Crystal record: Sc3As2S (P-3m1)

The starting structure is a calculated one from the Open Quantum Materials Database.

Method
Structure relaxed by r2SCAN in our DFT code. Relaxed separately: the hybrid HSE06 (our DFT code).

Computing times, on virtual CPUs of a shared AMD EPYC server
Method | k-points | One run
r2SCAN (our DFT code) | 12×12×4 | 31 s on 1 CPU
revTPSS (VASP) | 12×12×4 | not given
mBEEF (VASP) | 12×12×4 | not given
HSE06 (our DFT code) | 10×10×3 | 43 s on 4 CPUs
One run is the wall time to compute the 6-atom cell from scratch, at fixed geometry with those k-points, plus any analysis of its bands, orbitals and charges, which differs between methods.

The formation energy's elemental references include the S8 molecule. The plasma energy is the unscreened one, from the bands' slopes on the Fermi surface, which was sampled on a fine grid of its own, and not on the k-mesh. It is not the plasmon's energy, which is shifted by transitions between bands. Among metals that have been measured, Drude fits to optical data mostly come within 10% of such values for simple and noble metals. They are up to about 40% lower for transition metals and their compounds, and lower still for strongly correlated ones. The mean over directions is a root mean square. The resistivity is only the part that phonons cause in a perfect, ordered crystal, by the Boltzmann equation with harmonic phonons and no thermal expansion. In tests, half of 74 compounds measured 1.1 to 2 times r2SCAN's value, or 1.2 to 2.1 times PBEsol's, in part from their defects. A quarter measured more, carbides often several times as much, and a few about a third less than was computed. The mean over directions is the inverse of the mean conductivity, and is near a polycrystal's value. HSE06 tends to make a metal's bands too wide and its moments too large, so a GGA is often nearer to measurement.

Structure
{"space_group": "P-3m1 (No. 164)", "abc_angstrom": [3.815, 3.815, 9.331], "angles": [90, 90, 120], "sites": [["S", "1b", 0, 0, 0.5], ["Sc", "1a", 0, 0, 0], ["Sc", "2d", 0.3333, 0.6667, 0.3346], ["As", "2d", 0.6667, 0.3333, 0.1708]]}

Properties
Method | Formation energy (eV/atom) | Volume per atom (Å³) | Resistivity from phonons at 300 K (mean over directions), in μΩ cm | Drude plasma energy (mean over directions), in eV
r2SCAN | −1.816 | 19.60 | 19.2 | 4.25
HSE06 | −1.771 | 19.45 | n/a | n/a

It has no band gap in r2SCAN, and the states at the Fermi level are mainly Sc d. It has none in HSE06 either.

Stability
At 0 K, r2SCAN finds no imaginary vibration in a supercell of 192 atoms.